Relaxed structures: B5N4P

A uniaxial stress strained B5N4P along [001]. Positive strain is tensile. Indices refer to the conventional cell of the ordered crystal (I-4). The atoms and the rest of the lattice relaxed, so that the only stress is the imposed one.

B5N4P (I-4), +0.8% uniaxial strain along [001], relaxed in r2SCAN (VASP):
{"group": "I-4", "cell": {"a": 6.04, "c": 3.854}, "sites": [["B", "2a", 0, 0, 0], ["B", "8g", 0.1102, 0.279, 0.4692], ["N", "8g", 0.0969, 0.8076, 0.2525], ["P", "2d", 0, 0.5, 0.75]]}

B5N4P (I-4), +0.8% uniaxial strain along [001], relaxed in PBEsol (VASP):
{"group": "I-4", "cell": {"a": 6.021, "c": 3.844}, "sites": [["B", "2a", 0, 0, 0], ["B", "8g", 0.1113, 0.2783, 0.4674], ["N", "8g", 0.0971, 0.8077, 0.2525], ["P", "2d", 0, 0.5, 0.75]]}

B5N4P (I-4), +1.6% uniaxial strain along [001], relaxed in r2SCAN (VASP):
{"group": "I-4", "cell": {"a": 6.032, "c": 3.884}, "sites": [["B", "2a", 0, 0, 0], ["B", "8g", 0.1101, 0.2792, 0.4691], ["N", "8g", 0.0967, 0.8075, 0.2525], ["P", "2d", 0, 0.5, 0.75]]}

B5N4P (I-4), +1.6% uniaxial strain along [001], relaxed in PBEsol (VASP):
{"group": "I-4", "cell": {"a": 6.012, "c": 3.875}, "sites": [["B", "2a", 0, 0, 0], ["B", "8g", 0.1112, 0.2784, 0.4674], ["N", "8g", 0.0969, 0.8076, 0.2525], ["P", "2d", 0, 0.5, 0.75]]}

B5N4P (I-4), +2.4% uniaxial strain along [001], relaxed in r2SCAN (VASP):
{"group": "I-4", "cell": {"a": 6.024, "c": 3.915}, "sites": [["B", "2a", 0, 0, 0], ["B", "8g", 0.1101, 0.2793, 0.469], ["N", "8g", 0.0966, 0.8074, 0.2525], ["P", "2d", 0, 0.5, 0.75]]}

B5N4P (I-4), +2.4% uniaxial strain along [001], relaxed in PBEsol (VASP):
{"group": "I-4", "cell": {"a": 6.003, "c": 3.905}, "sites": [["B", "2a", 0, 0, 0], ["B", "8g", 0.1112, 0.2786, 0.4673], ["N", "8g", 0.0968, 0.8075, 0.2525], ["P", "2d", 0, 0.5, 0.75]]}

B5N4P (I-4), +2.4% uniaxial strain along [001], other dimensions held, relaxed in r2SCAN (VASP):
{"group": "I-4", "cell": {"a": 6.049, "c": 3.915}, "sites": [["B", "2a", 0, 0, 0], ["B", "8g", 0.1099, 0.2793, 0.4693], ["N", "8g", 0.0966, 0.8074, 0.2526], ["P", "2d", 0, 0.5, 0.75]]}

B5N4P (I-4), +2.4% uniaxial strain along [001], other dimensions held, relaxed in PBEsol (VASP):
{"group": "I-4", "cell": {"a": 6.03, "c": 3.905}, "sites": [["B", "2a", 0, 0, 0], ["B", "8g", 0.111, 0.2786, 0.4676], ["N", "8g", 0.0968, 0.8075, 0.2526], ["P", "2d", 0, 0.5, 0.75]]}
